Sb2GaP2As (Cm)

This crystal was built from In2GaP2As (Cm; itself made from InP by substitution) by replacing In by Sb.

Method
We optimised the atoms and lattice with plane-wave PBE in VASP, keeping the symmetry. We then ran r2SCAN+rVV10 (VASP) on the result. For comparison we relaxed it with the machine-learned potential PET-OMat-S.

Computing times, on virtual CPUs of a shared server
Method | k-points | One run
PBE (VASP) | 8×8×4 | 3.3 min on 4 CPUs
r2SCAN+rVV10 (VASP) | 8×8×4 | 6.7 min on 8 CPUs
PET-OMat-S | n/a | under 1 s on 1 CPU
One run is the wall time to compute the 12-atom cell from scratch, at fixed geometry with those k-points, plus any analysis of its bands, orbitals and charges, which differs between methods.

An atom moved by 1.6 Å as the cell relaxed, so its bonds may not be those that it was built with. The cell's proportions changed by 44% as it relaxed. The formation energy's elemental references include orthorhombic P.

Structure
The crystal is monoclinic (Cm). Its primitive cell in extended XYZ format, in Å:
12
Lattice="0 -3.8524 0 -8.7799 1.9262 -1.5683 1.1261 0 -10.1822" pbc="T T T"
P -2.119 0 -1.913
P 0.482 -1.926 -9.219
P -4.485 -1.926 -10.678
P -3.76 -1.926 -5.04
Ga -0.885 -1.926 -1.428
Ga -2.56 0 -4.238
As -7.231 0 -3.945
As -0.734 0 -5.989
Sb -5.105 0 -2.127
Sb -2.123 -1.926 -7.246
Sb -6.942 -1.926 -9.751
Sb -6.354 -1.926 -5.6

Ga has 1 As at 2.53 to 2.61 and 3 P at 2.34 to 2.41 Å.

Properties
Property | PBE | PET-OMat-S | r2SCAN+rVV10
Band gap (eV) | 0.27 | n/a | 0.38
Formation energy (eV/atom) | 0.053 | 0.059 | n/a
Volume per atom (Å³) | 29.27 | 29.15 | n/a
Bulk modulus (GPa) | n/a | 19 | n/a

Stability
At 0 K, PET-OMat-S finds no imaginary vibration in a supercell of 48 atoms. In PBE it is unstable against its elements.